Computed properties of CoPtNiSi3 (R3m)

The starting structure is that of NiSi2 (Fm-3m), with 1/4 of the Si replaced by Pt and 1/2 of the Ni replaced by Co in one ordered arrangement.

Method
We optimised the atoms and lattice with plane-wave r2SCAN in our DFT code, keeping the symmetry. We then ran the hybrid HSE06 (our DFT code) on the result. For comparison we relaxed it with PBEsol (our DFT code) and the machine-learned potential PET-OMat-S.

Computing times, on virtual CPUs of a shared AMD EPYC server
Method | k-points | One run
r2SCAN (our DFT code) | 11×11×11 | 96 s on 1 CPU
r2SCAN (VASP) | 11×11×11 | not given
PBEsol (our DFT code) | 11×11×11 | 78 s on 1 CPU
rMS-RPBEl (VASP) | 11×11×11 | not given
r2SCAN+rVV10 (our DFT code) | 11×11×11 | 44 s on 1 CPU
HSE06 (our DFT code) | 10×10×10 | 51 s on 8 CPUs
PET-OMat-S | n/a | under 1 s on 1 CPU
One run is the wall time to compute the 6-atom cell from scratch, at fixed geometry with those k-points, plus any analysis of its bands, orbitals and charges, which differs between methods.

The properties listed below are for a state with no moment on Co or Ni. HSE06 tends to make a metal's bands too wide and its moments too large, so a GGA is often nearer to measurement. The density of states is a broadened average over interpolated bands, and can be 20% or more from the value at the Fermi level itself.

Properties
Property | r2SCAN | HSE06 | PBEsol | PET-OMat-S
Formation energy (eV/atom) | −0.326 | n/a | −0.432 | −0.360
Volume per atom (Å³) | 13.47 | n/a | 13.40 | 13.89
Bulk modulus (GPa) | n/a | n/a | n/a | 148
Density of states at E_F (states/eV per atom) | 0.48 | 0.37 | 0.52 | n/a

It has no band gap in r2SCAN. It has none in HSE06 either.

Stability
At 0 K, PET-OMat-S finds it unstable, with imaginary vibration in a supercell of 24 atoms (down to 36i cm⁻¹).

Structure
The crystal is trigonal, R3m (No. 160, hexagonal axes), with a = 3.719 Å, c = 20.249 Å. Its sites are Si 3a (0, 0, 0.6202), 3a (0, 0, 0.1217), 3a (0, 0, 0.3796); Co 3a (0, 0, 0.4883); Ni 3a (0, 0, 0.0064); Pt 3a (0, 0, 0.8839).